Monoclinic TiPt2CuAl2 from first principles

The starting structure is that of Al2Cu (I4/mcm), with 1/2 of the Al replaced by Pt and 1/2 of the Cu replaced by Ti in one ordered arrangement.

Method
Structure relaxed by r2SCAN in our DFT code. Also run on that structure: the hybrid HSE06 (our DFT code). Relaxed separately: PBEsol (our DFT code) and the machine-learned potential PET-OMat-S.

Computing times, on virtual CPUs of a shared AMD EPYC server
Method | k-points | One run
r2SCAN (our DFT code) | 7×4×7 | 1.8 min on 1 CPU
r2SCAN (VASP) | 7×4×7 | not given
PBEsol (our DFT code) | 7×4×7 | 82 s on 1 CPU
HSE06 (our DFT code) | 7×4×7 | 89 s on 8 CPUs
HSEsol (our DFT code) | 7×4×7 | 65 s on 8 CPUs
PET-OMat-S | n/a | under 1 s on 1 CPU
One run is the wall time to compute the 12-atom cell from scratch, at fixed geometry with those k-points, plus any analysis of its bands, orbitals and charges, which differs between methods.

HSE06 tends to make a metal's bands too wide and its moments too large, so a GGA is often nearer to measurement. The density of states is a broadened average over interpolated bands, and can be 20% or more from the value at the Fermi level itself.

Structure
The crystal is monoclinic (P2/m). Its primitive cell in POSCAR format:
TiPt2CuAl2
1.0
2.2113 0 4.1044
0 7.9475 0
-5.2649 0 0.4777
Al Ti Cu Pt
4 2 2 4
Direct
0.0321 0.5 0.2489
0.9679 0.5 0.7511
0.5 0.7449 0.5
0.5 0.2551 0.5
0 0.8346 0
0 0.1654 0
0 0.751 0.5
0 0.249 0.5
0.5 0.3314 0
0.5 0.6686 0
0.3805 0 0.7254
0.6195 0 0.2746

Properties
Property | r2SCAN | HSE06 | PBEsol | PET-OMat-S
Formation energy (eV/atom) | −0.540 | n/a | −0.505 | −0.493
Volume per atom (Å³) | 15.01 | n/a | 14.80 | 15.32
Density of states within 0.4 eV of E_F (states/eV per atom) | 0.41 | 0.31 | 0.44 | n/a
Highest phonon at Γ (cm⁻¹) | n/a | n/a | 442 | 414

It has no band gap in r2SCAN. It has none in HSE06 or HSEsol either. The force field EAM has no result, as it relaxes the parent to another structure.

Stability
At 0 K, PET-OMat-S finds almost no stiffness against one strain.